Relaxed structures from a DFT study of interstitial Ru in PbTiO3 (P4mm)

They can include metastable forms and reference structures, such as a clean host or a free molecule. Learned potentials proposed many of the starting structures, and made any amorphous part.

A periodic cell (O36Pb12RuTi12, charge +2), relaxed in r2SCAN:
61
Lattice="7.6846 -3.8423 4.4826 3.8423 7.6846 -4.4826 -3.8423 7.6846 4.4826" pbc="T T T"
Pb 3.813 7.676 -4.441
O 3.828 5.749 -2.858
Ti 5.765 5.707 -2.459
Ru 5.772 7.687 -0.665
O 5.763 5.603 -0.624
O 1.912 5.879 -0.622
O 1.904 9.453 -0.611
O 1.888 1.942 -0.503
Pb 7.672 3.877 0.019
Pb 0.106 3.872 0.079
Pb 3.861 3.899 0.074
Pb 3.348 7.674 0.126
Pb 3.865 11.46 0.091
O 5.78 7.682 1.44
O 5.736 0.006 1.649
O -0.001 1.922 1.645
O 7.695 1.928 1.631
O 3.839 1.952 1.642
O 9.622 3.832 1.597
O 5.771 3.873 1.649
O 7.735 5.782 1.604
O 1.921 -0.006 1.709
O 1.902 3.884 1.701
O -0.017 5.783 1.745
O 3.794 5.81 1.681
O 1.847 7.687 1.686
O 3.797 9.549 1.681
O -0.033 9.593 1.735
O 1.908 11.484 1.685
Ti 5.781 1.937 2.029
Ti 5.777 5.798 2.024
Ti 5.773 9.563 2.046
Ti 9.604 1.92 2.08
Ti 1.932 1.954 2.055
Ti 9.619 5.697 2.097
Ti 1.894 5.73 2.218
Ti -1.905 5.811 2.234
Ti 1.878 9.647 2.203
O 5.768 1.865 3.825
O 5.801 5.883 3.778
O 5.802 9.447 3.8
O 5.774 -1.819 3.854
O 1.935 2.085 3.891
O 1.919 5.737 3.975
O -1.939 5.776 3.99
O 1.901 9.637 3.961
Pb 4.373 0.042 4.532
Pb 3.898 7.666 4.537
Pb 7.63 7.654 4.534
Pb 3.845 3.812 4.576
Pb 7.54 3.858 4.592
Pb 0.047 7.685 4.562
O 3.897 1.885 6.134
O 0.003 5.728 6.129
O 5.814 0.006 6.155
O 1.933 3.814 6.178
O 5.739 3.855 6.242
O 3.852 5.767 6.165
O 5.754 7.684 6.19
Ti 1.936 5.768 6.546
Ti 5.751 5.781 6.698

A periodic cell (O36Pb12RuTi12, charge +2, atomic moments summing to 1.9 μB), relaxed in r2SCAN:
61
Lattice="7.6846 -3.8423 4.4826 3.8423 7.6846 -4.4826 -3.8423 7.6846 4.4826" pbc="T T T"
O 3.832 5.612 -2.625
Ru 3.842 7.682 -2.514
Ti 5.792 5.696 -2.286
O 1.863 1.895 -0.611
O 1.835 5.665 -0.511
O 5.86 5.654 -0.531
O 1.837 9.682 -0.509
Pb 0.014 3.823 0.083
Pb 3.855 3.845 0.12
Pb 7.658 3.831 0.083
Pb 0.004 7.679 0.098
Pb 7.697 7.664 0.084
Pb -0.01 11.547 0.056
Pb 3.831 11.527 0.076
Pb 3.835 7.647 0.302
O 5.762 0.019 1.664
O 3.852 1.926 1.717
O 7.678 1.903 1.697
O 5.769 3.835 1.725
O 1.959 3.859 1.747
O 0.009 5.756 1.731
O 3.855 5.774 1.71
O 7.693 5.766 1.697
O 1.934 7.681 1.688
O 5.769 7.673 1.668
O 0.002 9.609 1.712
O 3.84 9.579 1.652
O 1.964 11.516 1.683
O 1.979 0.01 1.859
O 0.011 2.057 1.863
O 9.546 3.837 1.866
Ti 1.897 9.627 2.129
Ti 5.759 9.602 2.058
Ti 9.553 1.846 2.22
Ti 5.775 1.922 2.174
Ti 1.977 1.996 2.244
Ti 5.802 5.735 2.159
Ti 1.904 5.757 2.175
Ti 9.571 5.822 2.223
O 5.802 -1.96 3.845
O 5.835 9.67 3.829
O 5.798 1.901 3.937
O -1.993 5.82 3.878
O 1.921 5.807 3.937
O 5.809 5.772 3.92
O 1.936 9.62 3.891
O 1.997 1.985 4.001
Pb 3.864 3.866 4.504
Pb 0.006 7.722 4.557
Pb 3.819 7.7 4.562
O -0.012 5.769 6.14
O 5.723 0.01 6.186
O 3.85 1.964 6.168
O 5.742 3.848 6.185
O 1.932 3.856 6.166
O 3.835 5.732 6.167
O 5.72 7.676 6.156
Ti 5.794 1.903 6.592
Ti 1.882 5.809 6.557
Ti 5.786 5.794 6.585
Pb 3.81 3.844 8.143

A periodic cell (O36Pb12RuTi12, charge +4), relaxed in r2SCAN:
61
Lattice="7.6846 -3.8423 4.4826 3.8423 7.6846 -4.4826 -3.8423 7.6846 4.4826" pbc="T T T"
O 3.799 5.907 -2.873
O 2.237 7.715 -2.311
Ru 4.272 7.7 -1.896
O 5.524 6.279 -1.004
O 1.942 2.097 -0.484
O 1.889 5.64 -0.473
O 1.876 9.789 -0.465
Pb 7.655 3.822 0.016
Pb 3.888 4.015 0.015
Pb 3.941 11.37 -0.015
Pb 7.62 7.68 0.061
Pb -0.022 11.468 0.059
Pb -0.003 7.659 0.186
Pb 3.696 7.656 0.593
O 1.889 0.02 1.184
O -0.047 1.797 1.587
O 3.894 1.925 1.649
O 5.851 0.053 1.661
O 7.763 2.089 1.697
O 5.747 3.907 1.664
O 7.72 5.718 1.738
O 3.839 9.605 1.746
Ti 2.03 13.418 1.728
Ti 2.039 1.994 1.755
O 1.909 3.841 1.776
O -0.007 5.75 1.791
O 3.834 5.764 1.808
O 5.733 7.657 1.766
O 0.004 9.626 1.79
O 1.918 11.558 1.764
O 1.882 7.691 1.911
Ti 5.804 1.979 2.11
Ti 9.601 1.905 2.236
Ti -1.91 5.718 2.243
Ti 9.572 5.84 2.25
Ti 5.793 9.626 2.21
Ti -1.887 9.655 2.221
Ti 1.89 9.686 2.215
Ti 1.877 5.7 2.265
Ti 5.815 5.728 2.258
O 1.661 1.445 3.491
O 5.742 -1.975 3.799
O 5.824 1.965 3.873
O -1.912 5.587 4.013
O 1.935 5.729 4.021
O 5.824 5.69 4.015
O 1.98 9.711 3.975
O 5.73 9.763 3.956
Pb 0.209 7.725 4.412
Pb 7.589 0.105 4.499
Pb 3.953 3.846 4.636
Pb 3.912 7.7 4.625
O 1.946 3.799 6.141
O 0.037 5.804 6.084
O 5.798 -0.003 6.188
O 3.845 1.87 6.235
O 3.888 5.738 6.206
O 5.772 7.712 6.216
O 5.755 3.829 6.345
Ti 1.935 5.79 6.522
Pb 3.749 3.96 8.569

A periodic cell (O36Pb12RuTi12, charge +4, atomic moments summing to 1.9 μB), relaxed in r2SCAN:
61
Lattice="7.6846 -3.8423 4.4826 3.8423 7.6846 -4.4826 -3.8423 7.6846 4.4826" pbc="T T T"
O 3.804 6.181 -2.694
Ru 4.697 7.697 -1.73
O 5.775 6.201 -0.931
O 1.838 5.817 -0.508
O 1.834 9.617 -0.454
O 1.903 2.105 -0.438
Pb 3.977 4.059 -0.029
Pb 7.71 3.901 0.102
Pb 7.707 7.685 0.1
Pb -0.052 11.408 0.062
Pb -0.051 7.671 0.197
Pb 3.614 7.695 0.607
O 2.075 0.011 1.216
O 3.91 2.036 1.541
O 5.715 0.008 1.658
O 7.67 1.892 1.681
Ti 2.099 2.029 1.693
O 5.796 3.928 1.688
Ti 2.114 13.373 1.703
O -0.033 1.565 1.777
O 1.809 3.84 1.762
O 9.368 3.893 1.758
O 3.804 5.736 1.769
O -0.022 5.791 1.82
O 7.641 5.912 1.774
O 5.624 7.698 1.827
O -0.025 9.576 1.823
O 3.811 9.673 1.768
O 1.758 11.567 1.8
O 1.9 7.695 1.93
Ti 5.806 1.972 2.083
Ti 9.558 2.007 2.204
Ti 5.802 9.6 2.249
Ti 1.88 9.704 2.235
Ti -1.918 5.696 2.302
Ti 1.874 5.693 2.255
Ti 9.549 5.749 2.257
Ti 5.791 5.771 2.269
Ti -1.901 9.671 2.263
O 1.922 1.504 3.545
O 5.762 -1.943 3.818
O 5.798 1.933 3.859
O 1.936 5.668 4.008
O 5.808 5.727 4.035
O 1.92 9.71 3.986
O 5.777 9.702 4.005
O -1.932 5.575 4.078
Pb 0.204 3.655 4.45
Pb 0.259 7.725 4.353
Pb 7.571 0.158 4.505
Pb 3.931 7.711 4.63
Pb 3.986 3.826 4.684
O 0.076 5.625 6.037
O 2.015 3.771 6.149
O 5.893 -0.048 6.247
O 3.893 5.808 6.222
O 3.864 1.799 6.296
O 5.842 7.755 6.253
O 5.702 3.822 6.413
Ti 1.97 5.782 6.53
Pb 3.68 3.922 8.729

A periodic cell (O36Pb12RuTi12), relaxed in r2SCAN:
61
Lattice="7.6846 -3.8423 4.4826 3.8423 7.6846 -4.4826 -3.8423 7.6846 4.4826" pbc="T T T"
O 3.84 5.612 -2.644
Ru 3.837 7.673 -2.549
Ti 5.764 5.754 -2.243
O 1.879 1.909 -0.65
O 1.854 5.679 -0.498
O 5.835 5.694 -0.481
O 1.855 9.666 -0.482
Pb 0.028 3.824 0.096
Pb 7.676 3.846 0.099
Pb 7.712 7.648 0.106
Pb 0.01 7.682 0.113
Pb 3.811 11.547 0.108
Pb 0.01 11.552 0.074
Pb 3.837 3.824 0.164
Pb 3.823 7.656 0.238
O 5.747 0.012 1.643
O 3.852 1.94 1.725
O 7.675 1.882 1.681
O 1.934 3.838 1.746
O 5.789 3.837 1.736
O 0.006 5.735 1.696
O 7.692 5.773 1.704
O 5.794 7.682 1.718
O 0.001 9.632 1.69
O 3.837 9.622 1.725
O 1.943 11.535 1.702
O 2.058 0.002 1.817
O 0.005 2.051 1.837
O 9.457 3.838 1.843
O 3.848 5.736 1.771
O 1.882 7.685 1.751
Ti 5.76 9.605 2.059
Ti 5.778 1.917 2.162
Ti 9.59 1.905 2.224
Ti 1.912 5.756 2.181
Ti 5.792 5.758 2.167
Ti 9.599 5.766 2.239
Ti 1.909 9.632 2.151
Ti 1.932 1.925 2.268
O 5.807 -1.97 3.815
O -1.979 5.811 3.836
O 5.843 9.677 3.829
O 5.814 1.879 3.923
O 1.883 5.783 3.942
O 5.827 5.782 3.93
O 1.905 9.643 3.915
O 1.956 1.941 4.026
Pb 3.855 3.853 4.516
Pb -0.015 7.715 4.567
Pb 3.841 7.718 4.557
O 3.86 1.926 6.087
O 1.921 3.857 6.085
O 5.775 3.851 6.112
O 3.84 5.777 6.081
O 5.732 7.694 6.137
O 5.74 -0.007 6.178
O -0.011 5.755 6.153
Ti 1.893 5.789 6.528
Ti 5.782 5.806 6.544
Ti 5.785 1.896 6.55
Pb 3.839 3.86 8.285

A periodic cell (O36Pb12RuTi12, charge +1, atomic moments summing to 0.9 μB), relaxed in r2SCAN:
61
Lattice="7.6846 -3.8423 4.4826 3.8423 7.6846 -4.4826 -3.8423 7.6846 4.4826" pbc="T T T"
O 3.836 5.616 -2.619
Ru 3.842 7.683 -2.505
Ti 5.781 5.74 -2.255
O 1.854 1.886 -0.624
O 1.83 5.67 -0.497
O 5.857 5.671 -0.499
O 1.832 9.684 -0.49
Pb 0.023 3.819 0.096
Pb 3.849 3.826 0.14
Pb 7.677 3.835 0.09
Pb 0.003 7.683 0.101
Pb 7.712 7.652 0.095
Pb -0.003 11.547 0.07
Pb 3.815 11.546 0.088
Pb 3.825 7.653 0.286
O 3.838 9.599 1.645
O 5.753 0.012 1.662
O 3.86 1.939 1.717
O 7.672 1.886 1.686
O 1.951 3.848 1.745
O 5.781 3.836 1.729
O 0.007 5.756 1.721
O 3.852 5.762 1.7
O 7.689 5.783 1.697
O 1.92 7.684 1.681
O 5.767 7.678 1.656
O -0.004 9.612 1.705
O 1.95 11.529 1.689
O 2.064 0.006 1.857
O 0.011 2.057 1.869
O 9.461 3.84 1.866
Ti 5.758 9.602 2.036
Ti 5.798 5.745 2.146
Ti 1.9 9.633 2.123
Ti 5.778 1.917 2.175
Ti 9.57 1.89 2.23
Ti 1.91 5.753 2.165
Ti 9.584 5.782 2.236
Ti 1.957 1.944 2.266
O 5.817 -1.981 3.836
O 5.845 9.682 3.81
O 5.805 1.893 3.938
O -1.998 5.828 3.859
O 1.923 5.8 3.926
O 5.804 5.785 3.909
O 1.931 9.62 3.885
O 1.993 1.973 4.025
Pb 3.866 3.865 4.497
Pb -0.014 7.717 4.567
Pb 3.828 7.712 4.56
O 3.851 1.95 6.141
O 1.943 3.854 6.135
O 3.836 5.746 6.134
O -0.004 5.751 6.148
O 5.737 0.004 6.189
O 5.737 3.851 6.161
O 5.727 7.687 6.153
Ti 1.89 5.797 6.549
Ti 5.788 1.899 6.572
Ti 5.777 5.801 6.573
Pb 3.815 3.828 8.241

A periodic cell (O36Pb12RuTi12, charge +3, atomic moments summing to 1 μB), relaxed in r2SCAN:
61
Lattice="7.6846 -3.8423 4.4826 3.8423 7.6846 -4.4826 -3.8423 7.6846 4.4826" pbc="T T T"
O 3.826 6.096 -2.71
Ru 4.671 7.707 -1.675
O 5.766 6.159 -0.917
O 1.834 5.813 -0.552
O 1.917 2.114 -0.487
O 1.836 9.614 -0.498
Pb 3.919 4.034 -0.005
Pb -0.037 11.42 0.049
Pb 3.981 11.359 -0.005
Pb 7.684 3.91 0.089
Pb 7.695 7.681 0.085
Pb -0.062 7.667 0.174
Pb 3.597 7.689 0.586
O 2.022 0.015 1.166
O 3.91 1.993 1.546
O 5.746 0.015 1.63
O 7.674 1.921 1.647
Ti 2.076 1.995 1.743
O 1.861 3.846 1.702
O 5.778 3.921 1.679
O 9.424 3.894 1.665
O 7.645 5.878 1.742
O 1.825 11.559 1.732
Ti 2.077 13.412 1.732
O -0.016 1.645 1.771
O -0.016 5.77 1.785
O 3.804 5.752 1.776
O 5.66 7.692 1.803
O -0.017 9.6 1.787
O 3.81 9.647 1.771
O 1.884 7.692 1.92
Ti 5.803 1.968 2.075
Ti 9.583 2.001 2.159
Ti 1.87 5.681 2.247
Ti 5.79 5.771 2.248
Ti 9.573 5.754 2.214
Ti 5.795 9.597 2.228
Ti 1.873 9.709 2.225
Ti -1.921 5.7 2.267
O 1.914 1.575 3.576
O 5.756 -1.91 3.814
O 5.816 1.936 3.849
O -1.921 5.569 4.03
O 1.93 5.656 3.997
O 5.808 5.728 4.013
O 1.91 9.718 3.975
O 5.772 9.664 3.983
Pb 0.217 7.718 4.368
Pb 7.587 0.136 4.487
Pb 3.924 7.717 4.619
Pb 3.945 3.82 4.662
O 0.067 5.687 6.028
O 5.868 -0.041 6.213
O 1.982 3.784 6.16
O 3.884 5.785 6.19
O 5.819 7.75 6.215
O 3.859 1.829 6.263
O 5.724 3.824 6.353
Ti 1.954 5.785 6.532
Ti 5.773 5.822 6.711
Pb 3.688 3.914 8.781

A periodic cell (O36Pb12RuTi12, charge +3, atomic moments summing to 2.8 μB), relaxed in r2SCAN:
61
Lattice="7.6846 -3.8423 4.4826 3.8423 7.6846 -4.4826 -3.8423 7.6846 4.4826" pbc="T T T"
O 3.848 5.676 -2.632
Ru 3.85 7.69 -2.594
Ti 5.849 5.638 -2.289
O 1.888 1.899 -0.596
O 1.825 5.647 -0.516
O 5.882 5.643 -0.535
O 1.821 9.708 -0.509
Pb 0 3.807 0.079
Pb 7.66 3.823 0.072
Pb 3.859 3.853 0.096
Pb 0.002 7.679 0.088
Pb 7.678 7.685 0.069
Pb 3.847 11.514 0.063
Pb -0.019 11.566 0.055
Pb 3.838 7.647 0.268
O 3.837 9.581 1.641
O 5.768 0.026 1.67
O 3.848 1.914 1.725
O 7.687 1.929 1.709
O 5.756 3.832 1.728
O 7.69 5.739 1.713
O 0.011 5.757 1.735
O 3.846 5.771 1.702
O 1.936 7.68 1.679
O 5.769 7.665 1.659
O 0.007 9.604 1.718
O 1.956 11.508 1.701
O 1.927 0.01 1.842
O 1.947 3.864 1.758
O 0.013 2.012 1.856
O 9.612 3.842 1.864
Ti 1.895 9.603 2.136
Ti 5.75 9.591 2.066
Ti 9.512 1.796 2.216
Ti 5.767 1.924 2.178
Ti 2.014 2.044 2.243
Ti 5.776 5.728 2.163
Ti 1.9 5.769 2.178
Ti 9.512 5.88 2.225
O 5.812 9.656 3.84
O 5.793 -1.946 3.859
O 5.784 1.902 3.938
O -1.965 5.811 3.891
O 1.929 5.815 3.943
O 5.788 5.771 3.924
O 1.94 9.61 3.9
O 2.016 1.995 3.998
Pb 3.868 3.873 4.513
Pb -0.008 7.721 4.542
Pb 3.808 7.685 4.549
O -0.006 5.784 6.149
O 5.735 0.012 6.19
O 3.85 1.961 6.202
O 5.74 3.847 6.204
O 1.938 3.858 6.196
O 3.844 5.735 6.198
O 5.746 7.675 6.165
Ti 5.805 1.915 6.608
Ti 1.893 5.824 6.571
Ti 5.803 5.781 6.604
Pb 3.784 3.837 8.081

A periodic cell (O36Pb12RuTi12, charge +6), relaxed in r2SCAN:
61
Lattice="7.6846 -3.8423 4.4826 3.8423 7.6846 -4.4826 -3.8423 7.6846 4.4826" pbc="T T T"
O 3.966 5.898 -3.019
O 3.83 9.366 -2.507
O 5.536 7.642 -2.391
Ti 5.871 5.636 -2.299
Ru 3.621 7.473 -2.028
O 2.405 6.282 -1.082
O 1.886 1.868 -0.642
O 1.834 9.601 -0.606
O 5.705 5.566 -0.525
Pb 7.483 3.887 0.009
Pb 0.07 7.674 0.038
Pb 0.093 11.393 -0.045
Pb 3.788 3.842 0.104
Pb 7.634 7.755 0.085
Pb 3.871 11.495 0.113
Pb 3.88 7.732 0.619
O 9.73 3.955 1.433
O 5.793 0.023 1.646
Ti 9.48 1.811 1.61
O 0.064 5.806 1.65
O 7.675 1.962 1.725
O 5.676 3.806 1.725
O 7.651 5.731 1.694
O 3.795 5.773 1.748
O 0.016 9.549 1.657
O 1.886 11.498 1.683
O 3.765 1.814 1.816
O 1.971 7.68 1.753
O 5.737 7.663 1.777
O 3.848 9.61 1.791
O 1.841 3.813 1.855
Ti -1.831 5.767 2.148
Ti 9.498 5.876 2.098
Ti 5.702 1.892 2.164
Ti 5.763 5.668 2.201
Ti 1.842 9.623 2.204
Ti 5.824 9.66 2.247
Ti 1.856 5.699 2.275
Ti 1.968 1.992 2.366
O 5.936 -1.762 3.909
O 5.773 1.831 3.929
O -1.779 5.778 3.899
O 5.82 5.703 3.957
O 1.843 5.776 4.036
O 1.8 9.687 3.964
O 1.997 1.997 4.132
O 5.777 9.595 4.065
Pb 7.607 0.038 4.445
Pb 3.71 7.543 4.475
Pb -0.017 7.702 4.548
Pb 3.889 3.818 4.599
O 5.879 -0.008 6.17
O 5.728 3.818 6.207
O 3.857 5.768 6.153
O 5.83 7.693 6.178
O 3.856 1.86 6.337
O -0.005 5.815 6.295
O 1.954 3.846 6.393
Ti 1.935 5.832 6.629
Ti 5.799 5.752 6.552
Pb 3.932 3.97 8.357

A periodic cell (O36Pb12RuTi12, charge +6, atomic moments summing to 1.9 μB), relaxed in r2SCAN:
61
Lattice="7.6846 -3.8423 4.4826 3.8423 7.6846 -4.4826 -3.8423 7.6846 4.4826" pbc="T T T"
O 3.959 5.85 -2.995
O 5.59 7.661 -2.357
Ti 5.872 5.634 -2.303
Ru 3.659 7.522 -2.111
O 2.451 6.316 -1.122
O 1.871 1.844 -0.634
O 1.788 9.626 -0.628
O 5.713 5.57 -0.541
Pb 0.102 11.41 -0.051
Pb 7.508 3.887 -0.005
Pb 0.067 7.687 -0.009
Pb 3.807 3.856 0.054
Pb 7.628 7.76 0.059
Pb 3.877 11.495 0.094
Pb 3.886 7.722 0.541
O 9.681 3.958 1.456
Ti 9.465 1.798 1.613
O 0.058 5.811 1.639
O 0.008 9.547 1.648
O 5.79 0.019 1.663
O 7.669 1.958 1.741
O 5.679 3.809 1.699
O 3.799 5.79 1.681
O 7.636 5.751 1.671
O 1.984 7.677 1.674
O 5.716 7.673 1.732
O 3.848 9.589 1.729
O 1.909 11.491 1.676
O 3.784 1.833 1.785
O 1.872 3.834 1.809
O -0.002 1.743 2.024
Ti 9.48 5.887 2.083
Ti 5.712 1.9 2.166
Ti 1.86 5.716 2.232
Ti 5.756 5.677 2.17
Ti 1.847 9.613 2.169
Ti 1.998 2.023 2.334
Ti 5.802 9.648 2.251
O 5.927 -1.766 3.937
O 5.761 1.849 3.931
O 5.791 5.715 3.927
O -1.803 5.799 3.886
O 1.836 9.632 3.928
O 1.867 5.797 3.993
O 2.01 2.018 4.1
O 5.747 9.578 4.075
Pb 7.61 0.031 4.433
Pb 3.695 7.536 4.486
Pb 0.003 7.704 4.543
Pb 3.886 3.829 4.574
O 5.852 0.007 6.142
O 5.71 3.822 6.205
O 3.845 5.75 6.171
O 5.803 7.685 6.2
O 3.836 1.878 6.343
O 0.001 5.801 6.274
O 1.93 3.841 6.394
Ti 5.856 1.922 6.611
Ti 5.8 5.756 6.559
Ti 1.93 5.83 6.657
Pb 3.964 3.908 8.277

A periodic cell (O36Pb12RuTi12, charge +5, atomic moments summing to 0.9 μB), relaxed in r2SCAN:
61
Lattice="7.6846 -3.8423 4.4826 3.8423 7.6846 -4.4826 -3.8423 7.6846 4.4826" pbc="T T T"
O 3.773 5.967 -2.874
O 2.233 7.714 -2.205
Ru 4.226 7.702 -1.915
O 5.491 6.294 -1.021
O 1.941 2.076 -0.457
O 1.878 5.617 -0.447
O 1.863 9.819 -0.447
Pb 7.657 3.813 -0.007
Pb 3.911 4.021 -0.006
Pb 7.621 7.684 0.049
Pb 3.967 11.362 -0.042
Pb -0.033 11.465 0.055
Pb -0.001 7.655 0.175
Pb 3.741 7.654 0.609
O 1.862 0.019 1.238
O -0.072 1.744 1.589
O 5.857 0.057 1.664
O 3.896 1.921 1.66
Ti 2.062 2.004 1.739
O 7.763 2.097 1.707
O 5.744 3.901 1.662
O 7.721 5.718 1.739
O 3.847 9.604 1.707
Ti 2.052 13.403 1.706
O 1.894 3.833 1.806
O -0.008 5.764 1.802
O 3.841 5.763 1.772
O 5.732 7.655 1.752
O 0.004 9.614 1.797
O 1.902 11.564 1.789
O 1.909 7.691 1.852
Ti 5.811 1.978 2.119
Ti 1.873 5.704 2.247
Ti 5.801 9.633 2.205
Ti -1.877 9.652 2.239
Ti 1.888 9.681 2.194
Ti 9.574 1.885 2.264
Ti -1.906 5.723 2.257
Ti 5.824 5.713 2.253
Ti 9.551 5.859 2.268
O 1.631 1.423 3.478
O 5.747 -1.98 3.798
O 5.828 1.96 3.882
O -1.917 5.602 4.036
O 5.824 5.691 4.01
O 1.947 5.761 4.004
O 1.991 9.683 3.955
O 5.719 9.776 3.95
Pb 0.227 7.727 4.409
Pb 7.574 0.105 4.498
Pb 3.963 3.852 4.625
Pb 3.915 7.694 4.619
O 1.952 3.804 6.138
O 0.04 5.808 6.09
O 5.81 -0.001 6.208
O 3.85 1.867 6.245
O 3.896 5.737 6.222
O 5.783 7.711 6.241
O 5.745 3.83 6.363
Ti 1.943 5.8 6.522
Pb 3.762 3.966 8.468

A periodic cell (O36Pb12RuTi12, charge +5, atomic moments summing to 2.8 μB), relaxed in r2SCAN:
61
Lattice="7.6846 -3.8423 4.4826 3.8423 7.6846 -4.4826 -3.8423 7.6846 4.4826" pbc="T T T"
O 3.963 5.83 -3.043
O 5.601 7.66 -2.41
Ti 5.857 5.628 -2.324
Ru 3.657 7.496 -2.122
O 2.446 6.282 -1.142
O 1.875 1.851 -0.634
O 5.696 5.569 -0.562
O 1.801 9.607 -0.623
Pb 7.507 3.904 0.008
Pb 0.077 7.68 0.041
Pb 0.101 11.406 -0.041
Pb 3.807 3.879 0.093
Pb 7.623 7.753 0.102
Pb 3.879 11.478 0.127
Pb 3.896 7.745 0.553
O 9.661 3.957 1.44
Ti 9.462 1.797 1.62
O 0.064 5.79 1.65
O 5.777 0.021 1.656
O 7.66 1.946 1.741
O 5.691 3.818 1.721
O 7.634 5.746 1.689
O 0.016 9.56 1.668
O 1.901 11.482 1.679
O 3.781 1.846 1.794
O 1.858 3.83 1.834
O 3.8 5.772 1.779
O 1.962 7.678 1.787
O 5.748 7.675 1.844
O 3.851 9.622 1.852
O 0.002 1.74 1.989
Ti -1.825 5.753 2.141
Ti 9.485 5.864 2.093
Ti 5.709 1.905 2.167
Ti 5.749 5.689 2.228
Ti 1.859 9.607 2.226
Ti 1.983 2.012 2.338
Ti 1.871 5.721 2.28
Ti 5.791 9.627 2.28
O 5.927 -1.768 3.915
O 5.764 1.836 3.933
O -1.774 5.774 3.894
O 5.81 5.698 3.983
O 1.857 5.769 4.044
O 1.805 9.666 3.983
O 2.001 2 4.106
O 5.756 9.59 4.093
Pb 7.618 0.029 4.463
Pb 3.7 7.537 4.503
Pb 3.881 3.804 4.597
Pb -0.026 7.712 4.558
O 5.848 -0.006 6.141
O 5.736 3.817 6.214
O 3.853 5.755 6.171
O 5.799 7.681 6.191
O 3.853 1.887 6.342
O -0.001 5.781 6.273
O 1.963 3.842 6.389
Ti 1.926 5.828 6.634
Ti 5.809 5.754 6.559
Pb 3.924 3.934 8.294

A periodic cell (O36Pb12RuTi12, charge +6), relaxed in r2SCAN:
61
Lattice="7.6846 -3.8423 4.4826 3.8423 7.6846 -4.4826 -3.8423 7.6846 4.4826" pbc="T T T"
O 3.802 5.741 -2.759
O 6.16 6.248 -1.08
O 1.958 2.106 -0.451
O 1.887 5.652 -0.52
O 1.904 9.607 -0.54
O 9.509 5.492 -0.423
Pb 3.966 7.686 -0.069
Pb 11.256 3.817 0.018
Pb 3.829 3.888 -0.037
Pb 7.583 3.828 0.119
Pb -0.032 7.716 0.107
Pb 7.695 7.746 0.633
O 1.991 0.017 1.288
O 3.926 1.675 1.55
O 3.893 5.826 1.539
O 3.886 9.549 1.504
O 1.875 7.688 1.6
O 2.04 11.538 1.607
Ti 1.787 13.358 1.616
O -0.036 1.893 1.729
Ti 1.832 2.01 1.747
O 2.016 3.841 1.706
O 5.777 7.697 1.739
O -0.043 9.639 1.73
O 5.647 3.848 1.825
O 9.497 3.784 1.78
O -0.036 5.759 1.771
O 7.606 5.785 1.773
O 7.529 1.801 1.874
Ti 1.991 5.803 2.023
Ti 1.978 9.59 1.97
Ti 9.489 1.874 2.203
Ti 9.573 5.672 2.189
Ti -1.903 5.853 2.223
Ti 5.647 9.64 2.224
Ti 5.664 5.733 2.251
O 5.421 -0.026 2.395
Ti 5.719 2.025 2.372
Ru 3.48 -0.102 2.524
O 2.272 1.405 3.475
O 2 9.546 3.735
O 2.024 5.868 3.78
Pb 0.191 7.783 3.93
O -1.884 5.684 4.02
O 5.587 5.783 4.014
O 5.539 9.689 3.987
O 5.681 2.09 4.149
Pb 0.042 3.826 4.402
Pb 7.541 0.136 4.534
Pb 7.523 7.539 4.514
Pb 3.827 3.868 4.621
Pb 3.812 7.685 4.558
O 0.141 5.991 5.942
O 5.72 -0.003 6.232
O 1.833 3.829 6.19
O 5.723 7.691 6.172
O 3.784 1.932 6.298
O 3.75 5.854 6.347
O 5.703 3.894 6.415
Ti 5.709 5.84 6.728
Ti 1.934 5.649 6.772

A periodic cell (O36Pb12RuTi12, charge +6, atomic moments summing to 1.9 μB), relaxed in r2SCAN:
61
Lattice="7.6846 -3.8423 4.4826 3.8423 7.6846 -4.4826 -3.8423 7.6846 4.4826" pbc="T T T"
O 3.81 5.732 -2.761
O 6.178 6.251 -1.106
O 1.899 5.658 -0.522
O 1.92 9.598 -0.535
O 1.952 2.11 -0.443
O 9.484 5.489 -0.43
Pb 3.861 3.897 -0.052
Pb 3.943 7.665 -0.068
Pb 11.257 3.795 -0.009
Pb 7.581 3.835 0.09
Pb -0.034 7.716 0.102
Pb 7.702 7.704 0.67
O 1.995 0.014 1.274
O 3.959 1.656 1.501
O 3.895 9.541 1.496
O 3.889 5.822 1.551
O 1.888 7.683 1.595
O 2.059 11.533 1.599
Ti 1.799 13.349 1.616
O -0.037 1.89 1.719
Ti 1.798 2.026 1.654
O 2.02 3.843 1.682
O -0.044 9.636 1.738
O 9.506 3.78 1.772
O 5.639 3.851 1.811
O -0.042 5.771 1.759
O 7.606 5.77 1.813
O 5.778 7.686 1.772
O 7.54 1.802 1.875
Ti 1.985 5.797 2.019
Ti 1.983 9.585 1.971
Ti 9.51 1.877 2.204
Ti 9.577 5.66 2.199
Ti -1.91 5.848 2.236
Ti 5.645 9.635 2.235
Ti 5.655 5.733 2.271
Ti 5.744 2.041 2.356
O 5.426 0.002 2.527
Ru 3.473 -0.007 2.569
O 2.314 1.421 3.403
O 2.013 9.536 3.729
O 2.006 5.859 3.776
Pb 0.172 7.742 3.921
O -1.885 5.671 4.026
O 5.581 5.766 4.036
O 5.54 9.668 3.997
O 5.686 2.126 4.138
Pb 0.057 3.805 4.398
Pb 7.507 0.159 4.503
Pb 7.527 7.534 4.543
Pb 3.813 3.867 4.624
Pb 3.809 7.69 4.553
O 0.116 6.049 5.951
O 1.814 3.84 6.213
O 5.72 7.688 6.173
O 5.725 -0.008 6.253
O 3.779 1.922 6.314
O 5.681 3.898 6.411
O 3.736 5.861 6.355
Ti 5.704 5.84 6.725
Ti 1.912 5.668 6.774
